Crystal record: Mn2FeVO6 (P4/mmm)

Mn2FeVO6 was modelled from Ca2FeVO6 (P4/mmm; itself made from SrFeO3 by substitution) by replacing Ca by Sr, then replacing Sr by Mn.

Method
We optimised the atoms and lattice with plane-wave PBEsol in GPAW, keeping the symmetry. We then ran r2SCAN (VASP) on the result. For comparison we relaxed it with the machine-learned potential MACE-MPA-0.

Computing times, on virtual CPUs of a shared server
Method | k-points | One run
PBEsol (GPAW) | 8×8×4 | 3.4 min on 8 CPUs
r2SCAN (VASP) | 8×8×4 | not given
MACE-MPA-0 | n/a | under 1 s on 1 CPU
One run is the wall time to compute the 10-atom cell from scratch, at fixed geometry with those k-points, plus any analysis of its bands, orbitals and charges, which differs between methods.

A machine-learned potential finds that this structure, once disturbed, distorts and gains at least 268 meV per atom. The density of states is a broadened average over interpolated bands, and can be 20% or more from the value at the Fermi level itself. PBEsol often misses the gap of magnetic compounds like this one. The formation energy's elemental references include antiferromagnetic fcc Mn. The spins were started parallel, and another order may lie lower.

Structure
The crystal is tetragonal (P4/mmm). Its primitive cell in fractional coordinates:
a, b, c = 3.728, 3.728, 7.351 Å; α, β, γ = 90°, 90°, 90°
O 0.5 0.5 0.7498
O 0 0.5 0
O 0.5 0 0
O 0.5 0.5 0.2502
O 0 0.5 0.5
O 0.5 0 0.5
Mn 0 0 0.7804
Mn 0 0 0.2196
V 0.5 0.5 0.5
Fe 0.5 0.5 0

Properties
Property | Method and value
Formation energy (eV/atom) | PBEsol gives −1.295
Spin moment per atom (μB) | PBEsol gives 1.25, r2SCAN gives 1.33
Volume per atom (Å³) | PBEsol gives 10.22, MACE-MPA-0 gives 11.37
Density of states at E_F (states/eV per atom) | PBEsol gives 0.29, r2SCAN gives 0.22

It has no band gap in PBEsol, and the states at the Fermi level are mainly Fe d.

Stability
At 0 K, MACE-MPA-0 finds it unstable, with imaginary vibration at the zone centre (down to 287i cm⁻¹).